Monoclinic AgZnSbSe2 from first principles

AgZnSbSe2 was built from AgHgSbSe2 (P21/m) by replacing Hg by Zn.

Structure relaxed by PBEsol in the program VASP. Also run on that structure: the hybrid HSE06 (VASP).

Computing times, on virtual CPUs of a shared Intel Xeon server
Method | k-points | One run
PBEsol (VASP) | 4×4×3 | 2.1 min on 1 CPU
HSE06 (VASP) | 3×3×2 | 3.9 min on 8 CPUs
One run is the wall time to compute the 10-atom cell from scratch, at fixed geometry with those k-points, plus any analysis of its bands, orbitals and charges, which differs between methods. Semilocal runs correct the energies, forces and stresses of HSE06 (VASP) for a coarse k-mesh, and a single run's time leaves them out.

A machine-learned potential finds that this structure, once disturbed, distorts and gains at least 66 meV per atom. Spin-orbit coupling is left out of the properties listed below, though the crystal holds Sb. The HSE06 k-mesh is coarse, which can put its gap about 0.1 eV off.

The crystal is monoclinic (P21/m). Its primitive cell in fractional coordinates:
a, b, c = 5.917, 5.322, 8.304 Å; α, β, γ = 90°, 110.48°, 90°
Se 0.7437 0.75 0.3521
Se 0.2563 0.25 0.6479
Se 0.7877 0.75 0.8193
Se 0.2123 0.25 0.1807
Ag 0.0184 0.75 0.1583
Ag 0.9816 0.25 0.8417
Sb 0.1966 0.75 0.7392
Sb 0.8034 0.25 0.2608
Zn 0.4277 0.75 0.0764
Zn 0.5723 0.25 0.9236

Method | Band gap (eV) | Formation energy (eV/atom) | Volume per atom (Å³)
PBEsol | 0.00 | −0.014 | 24.50
HSE06 | 0.18 | n/a | n/a

It has no band gap in PBEsol. r2SCAN in the program VASP has no result, as its relaxation didn't settle in 14 steps. The machine-learned potential PET-OMat-S has no result, as it relaxes the parent to another structure.